Crystal record: NbMoNi3Al3 (Pmm2)

The starting structure is that of NbMoAl6 (P4/mmm), with 1/2 of the Al replaced by Ni in one ordered arrangement.

How was it computed?
Structure relaxed by r2SCAN in the program VASP. Relaxed separately: PBEsol (VASP) and the machine-learned potential MACE-MPA-0.

Computing times, on virtual CPUs of a shared Intel Xeon server
Method | k-points | One run
r2SCAN (VASP) | 9×9×6 | not given
r2SCAN (GPAW) | 9×9×6 | 3.7 min on 8 CPUs
PBEsol (VASP) | 9×9×6 | not given
mBEEF (VASP) | 9×9×6 | not given
SCAN (VASP) | 9×9×6 | not given
MACE-MPA-0 | n/a | under 1 s on 1 CPU
One run is the wall time to compute the 8-atom cell from scratch, at fixed geometry with those k-points, plus any analysis of its bands, orbitals and charges, which differs between methods.

A machine-learned potential finds that this structure, once disturbed, distorts and gains at least 106 meV per atom. The properties listed below are for a state with no moment on Ni. The density of states is a broadened average over interpolated bands, and can be 20% or more from the value at the Fermi level itself.

What does the calculation predict?
Property | r2SCAN | PBEsol | MACE-MPA-0
Formation energy (eV/atom) | −0.189 | −0.183 | −0.200
Volume per atom (Å³) | 13.36 | 13.24 | 13.43
Density of states at E_F (states/eV per atom) | 0.78 | 0.85 | n/a

It has no band gap in r2SCAN, and the states at the Fermi level are mainly Ni d, Mo d and Nb d.

What is known of its stability?
At 0 K, MACE-MPA-0 finds it unstable, with imaginary vibration at the zone centre (down to 64i cm⁻¹).

Where are the atoms?
data_NbMoNi3Al3
_symmetry_space_group_name_H-M 'Pmm2'
_symmetry_Int_Tables_number 25
_cell_length_a 4.162
_cell_length_b 4.235
_cell_length_c 6.063
_cell_angle_alpha 90
_cell_angle_beta 90
_cell_angle_gamma 90
loop_
_atom_site_label
_atom_site_fract_x
_atom_site_fract_y
_atom_site_fract_z
Al1 0 0.5 0.2369
Al2 0 0.5 0.7678
Al3 0.5 0 0.2412
Ni1 0.5 0.5 0.0147
Ni2 0 0 0.4861
Ni3 0.5 0 0.753
Nb1 0.5 0.5 0.5176
Mo1 0 0 0.9826